Relaxed structures: Ba2LaTaO6

In Ba2LaTaO6, one Ta atom in 4 was replaced by V or Mn. All runs used one cell of 40 atoms, in which the atoms and the lattice relaxed.

V substituting for Ta in Ba2LaTaO6 (C2/m), 1 in 4, relaxed in HSE06:
{"group": "C2/m", "cell": {"a": 12.227, "b": 12.105, "c": 10.455, "beta": 125.11}, "sites": [["Ba", "4i", 0.1164, 0.5, 0.2543], ["Ba", "4i", 0.1288, 0, 0.2505], ["Ba", "8j", 0.1185, 0.2563, 0.7433], ["La", "4f", 0.25, 0.25, 0.5], ["La", "4i", 0.2485, 0, 0.9939], ["O", "4i", 0.1302, 0.5, 0.7172], ["O", "4i", 0.1538, 0, 0.7247], ["O", "8j", 0.0905, 0.116, 0.4559], ["O", "8j", 0.0912, 0.3652, 0.9569], ["O", "8j", 0.0945, 0.1337, 0.9638], ["O", "8j", 0.0977, 0.3888, 0.4762], ["O", "8j", 0.1493, 0.2512, 0.2275], ["Ta", "2c", 0, 0, 0.5], ["Ta", "4g", 0, 0.2502, 0], ["V", "2d", 0, 0.5, 0.5]]}

V substituting for Ta in Ba2LaTaO6 (C2/m), 1 in 4, relaxed in PBEsol:
{"group": "C2/m", "cell": {"a": 12.198, "b": 12.024, "c": 10.389, "beta": 125.08}, "sites": [["Ba", "4i", 0.1164, 0.5, 0.2543], ["Ba", "4i", 0.128, 0, 0.2499], ["Ba", "8j", 0.1177, 0.256, 0.7429], ["La", "4f", 0.25, 0.25, 0.5], ["La", "4i", 0.2486, 0, 0.9943], ["O", "4i", 0.1336, 0.5, 0.7192], ["O", "4i", 0.1565, 0, 0.725], ["O", "8j", 0.0889, 0.1166, 0.4525], ["O", "8j", 0.0896, 0.3659, 0.9534], ["O", "8j", 0.0921, 0.1329, 0.9592], ["O", "8j", 0.0967, 0.3879, 0.4734], ["O", "8j", 0.1523, 0.2512, 0.2277], ["Ta", "2c", 0, 0, 0.5], ["Ta", "4g", 0, 0.2502, 0], ["V", "2d", 0, 0.5, 0.5]]}

V substituting for Ta in Ba2LaTaO6 (C2/m), 1 in 4, relaxed in r2SCAN:
{"group": "C2/m", "cell": {"a": 12.27, "b": 12.124, "c": 10.483, "beta": 125.18}, "sites": [["Ba", "4i", 0.1171, 0.5, 0.2539], ["Ba", "4i", 0.129, 0, 0.2504], ["Ba", "8j", 0.119, 0.2557, 0.7437], ["La", "4f", 0.25, 0.25, 0.5], ["La", "4i", 0.2486, 0, 0.9945], ["O", "4i", 0.131, 0.5, 0.7186], ["O", "4i", 0.1534, 0, 0.7248], ["O", "8j", 0.0907, 0.116, 0.4565], ["O", "8j", 0.0916, 0.3653, 0.9578], ["O", "8j", 0.0943, 0.1337, 0.9637], ["O", "8j", 0.0979, 0.3885, 0.4764], ["O", "8j", 0.149, 0.2513, 0.2274], ["Ta", "2c", 0, 0, 0.5], ["Ta", "4g", 0, 0.2503, 0], ["V", "2d", 0, 0.5, 0.5]]}

V substituting for Ta in Ba2LaTaO6 (C2/m), 1 in 4, relaxed in r2SCAN+rVV10:
{"group": "C2/m", "cell": {"a": 12.242, "b": 12.075, "c": 10.446, "beta": 125.22}, "sites": [["Ba", "4i", 0.1172, 0.5, 0.254], ["Ba", "4i", 0.1293, 0, 0.2504], ["Ba", "8j", 0.1191, 0.2555, 0.7438], ["La", "4f", 0.25, 0.25, 0.5], ["La", "4i", 0.2485, 0, 0.9946], ["O", "4i", 0.1313, 0.5, 0.719], ["O", "4i", 0.1543, 0, 0.7249], ["O", "8j", 0.0902, 0.1162, 0.4555], ["O", "8j", 0.0914, 0.3654, 0.9572], ["O", "8j", 0.0936, 0.1335, 0.9626], ["O", "8j", 0.0979, 0.3884, 0.4763], ["O", "8j", 0.1498, 0.2515, 0.2276], ["Ta", "2c", 0, 0, 0.5], ["Ta", "4g", 0, 0.2504, 0], ["V", "2d", 0, 0.5, 0.5]]}

Mn substituting for Ta in Ba2LaTaO6 (C2/m), 1 in 4, spin-polarized, relaxed in HSE06:
{"group": "C2/m", "cell": {"a": 12.25, "b": 12.084, "c": 10.451, "beta": 124.93}, "sites": [["Ba", "4i", 0.1179, 0.5, 0.2562], ["Ba", "4i", 0.1254, 0, 0.2498], ["Ba", "8j", 0.117, 0.2574, 0.7402], ["La", "4f", 0.25, 0.25, 0.5], ["La", "4i", 0.2473, 0, 0.9898], ["Mn", "2d", 0, 0.5, 0.5], ["O", "4i", 0.1284, 0.5, 0.7157], ["O", "4i", 0.1536, 0, 0.7242], ["O", "8j", 0.0894, 0.1157, 0.4546], ["O", "8j", 0.0907, 0.3658, 0.9555], ["O", "8j", 0.0948, 0.1331, 0.9646], ["O", "8j", 0.0999, 0.3871, 0.4772], ["O", "8j", 0.1483, 0.2517, 0.2265], ["Ta", "2c", 0, 0, 0.5], ["Ta", "4g", 0, 0.2506, 0]]}

Mn substituting for Ta in Ba2LaTaO6 (C2/m), 1 in 4, spin-polarized, relaxed in PBEsol:
{"group": "C2/m", "cell": {"a": 12.177, "b": 12.016, "c": 10.371, "beta": 125.07}, "sites": [["Ba", "4i", 0.116, 0.5, 0.2569], ["Ba", "4i", 0.1304, 0, 0.2516], ["Ba", "8j", 0.117, 0.2568, 0.741], ["La", "4f", 0.25, 0.25, 0.5], ["La", "4i", 0.2483, 0, 0.9924], ["Mn", "2d", 0, 0.5, 0.5], ["O", "4i", 0.1263, 0.5, 0.7151], ["O", "4i", 0.1577, 0, 0.725], ["O", "8j", 0.0881, 0.1164, 0.4512], ["O", "8j", 0.0895, 0.3658, 0.9524], ["O", "8j", 0.0926, 0.1324, 0.9603], ["O", "8j", 0.1004, 0.3876, 0.479], ["O", "8j", 0.1522, 0.2519, 0.2276], ["Ta", "2c", 0, 0, 0.5], ["Ta", "4g", 0, 0.2504, 0]]}

Mn substituting for Ta in Ba2LaTaO6 (C2/m), 1 in 4, spin-polarized, relaxed in r2SCAN:
{"group": "C2/m", "cell": {"a": 12.265, "b": 12.116, "c": 10.467, "beta": 125.12}, "sites": [["Ba", "4i", 0.1176, 0.5, 0.2571], ["Ba", "4i", 0.1303, 0, 0.2519], ["Ba", "8j", 0.1176, 0.2567, 0.7407], ["La", "4f", 0.25, 0.25, 0.5], ["La", "4i", 0.2474, 0, 0.9905], ["Mn", "2d", 0, 0.5, 0.5], ["O", "4i", 0.1247, 0.5, 0.7134], ["O", "4i", 0.1546, 0, 0.7246], ["O", "8j", 0.0894, 0.1156, 0.4545], ["O", "8j", 0.0911, 0.3655, 0.9558], ["O", "8j", 0.0951, 0.1331, 0.9653], ["O", "8j", 0.1017, 0.3871, 0.4804], ["O", "8j", 0.1485, 0.2523, 0.2267], ["Ta", "2c", 0, 0, 0.5], ["Ta", "4g", 0, 0.2506, 0]]}

Mn substituting for Ta in Ba2LaTaO6 (C2/m), 1 in 4, spin-polarized, relaxed in r2SCAN+rVV10:
{"group": "C2/m", "cell": {"a": 12.233, "b": 12.067, "c": 10.43, "beta": 125.18}, "sites": [["Ba", "4i", 0.1177, 0.5, 0.2572], ["Ba", "4i", 0.1312, 0, 0.2519], ["Ba", "8j", 0.1179, 0.2564, 0.7412], ["La", "4f", 0.25, 0.25, 0.5], ["La", "4i", 0.2476, 0, 0.9913], ["Mn", "2d", 0, 0.5, 0.5], ["O", "4i", 0.125, 0.5, 0.7144], ["O", "4i", 0.1554, 0, 0.7247], ["O", "8j", 0.0892, 0.1158, 0.4538], ["O", "8j", 0.0911, 0.3656, 0.9556], ["O", "8j", 0.0945, 0.133, 0.9644], ["O", "8j", 0.1017, 0.3872, 0.4809], ["O", "8j", 0.1493, 0.2526, 0.227], ["Ta", "2c", 0, 0, 0.5], ["Ta", "4g", 0, 0.2507, 0]]}
